Relaxed structures: UNBr

In UNBr, every Br atom was replaced by Cl or I. Each began in the structure of UNBr, and the atoms and the lattice relaxed within its symmetry.

UNBr (P4/nmm), spin-polarized, relaxed in rVV10 (our DFT code):
{"group": "P4/nmm", "origin": 2, "cell": {"a": 3.887, "c": 8.444}, "sites": [["Br", "2c", 0.25, 0.25, 0.3475], ["N", "2a", 0.25, 0.75, 0], ["U", "2c", 0.25, 0.25, 0.8603]]}

UNBr (P4/nmm), spin-polarized, relaxed in vdW-DF2 (VASP):
{"group": "P4/nmm", "origin": 2, "cell": {"a": 3.966, "c": 8.882}, "sites": [["Br", "2c", 0.25, 0.25, 0.3393], ["N", "2a", 0.25, 0.75, 0], ["U", "2c", 0.25, 0.25, 0.8663]]}

UNBr (P4/nmm), spin-polarized, relaxed in r2SCAN+D3(BJ) (our DFT code):
{"group": "P4/nmm", "origin": 2, "cell": {"a": 3.847, "c": 8.483}, "sites": [["Br", "2c", 0.25, 0.25, 0.3421], ["N", "2a", 0.25, 0.75, 0], ["U", "2c", 0.25, 0.25, 0.8617]]}

UNBr (P4/nmm), spin-polarized, relaxed in HSE06+D3(BJ) (our DFT code):
{"group": "P4/nmm", "origin": 2, "cell": {"a": 3.84, "c": 8.071}, "sites": [["Br", "2c", 0.25, 0.25, 0.3521], ["N", "2a", 0.25, 0.75, 0], ["U", "2c", 0.25, 0.25, 0.8557]]}

UNCl (P4/nmm), spin-polarized, relaxed in rVV10 (our DFT code):
{"group": "P4/nmm", "origin": 2, "cell": {"a": 3.914, "c": 7.16}, "sites": [["Cl", "2c", 0.25, 0.25, 0.3743], ["N", "2a", 0.25, 0.75, 0], ["U", "2c", 0.25, 0.25, 0.8365]]}

UNCl (P4/nmm), spin-polarized, relaxed in PBEsol+U+D3(BJ) (our DFT code) (doubtful: it relaxed to a cell whose proportions differ from the given one's by over 8%):
{"group": "P4/nmm", "origin": 2, "cell": {"a": 3.953, "c": 6.69}, "sites": [["Cl", "2c", 0.25, 0.25, 0.3809], ["N", "2a", 0.25, 0.75, 0], ["U", "2c", 0.25, 0.25, 0.8352]]}

UNCl (P4/nmm), spin-polarized, relaxed in vdW-DF2 (VASP):
{"group": "P4/nmm", "origin": 2, "cell": {"a": 3.974, "c": 7.498}, "sites": [["Cl", "2c", 0.25, 0.25, 0.3678], ["N", "2a", 0.25, 0.75, 0], ["U", "2c", 0.25, 0.25, 0.8415]]}

UNCl (P4/nmm), spin-polarized, relaxed in HSE06+D3(BJ) (our DFT code):
{"group": "P4/nmm", "origin": 2, "cell": {"a": 3.87, "c": 6.949}, "sites": [["Cl", "2c", 0.25, 0.25, 0.3755], ["N", "2a", 0.25, 0.75, 0], ["U", "2c", 0.25, 0.25, 0.8339]]}

UNI (P4/nmm), spin-polarized, relaxed in PBEsol+U+D3(BJ) (our DFT code) (doubtful: it relaxed to a cell whose proportions differ from the given one's by over 8%):
{"group": "P4/nmm", "origin": 2, "cell": {"a": 3.957, "c": 8.733}, "sites": [["I", "2c", 0.25, 0.25, 0.3457], ["N", "2a", 0.25, 0.75, 0], ["U", "2c", 0.25, 0.25, 0.8745]]}

UNI (P4/nmm), spin-polarized, relaxed in vdW-DF2 (VASP):
{"group": "P4/nmm", "origin": 2, "cell": {"a": 4.039, "c": 9.877}, "sites": [["I", "2c", 0.25, 0.25, 0.3282], ["N", "2a", 0.25, 0.75, 0], ["U", "2c", 0.25, 0.25, 0.883]]}

UNI (P4/nmm), spin-polarized, relaxed in HSE06+D3(BJ) (our DFT code):
{"group": "P4/nmm", "origin": 2, "cell": {"a": 3.884, "c": 9.052}, "sites": [["I", "2c", 0.25, 0.25, 0.3395], ["N", "2a", 0.25, 0.75, 0], ["U", "2c", 0.25, 0.25, 0.8735]]}
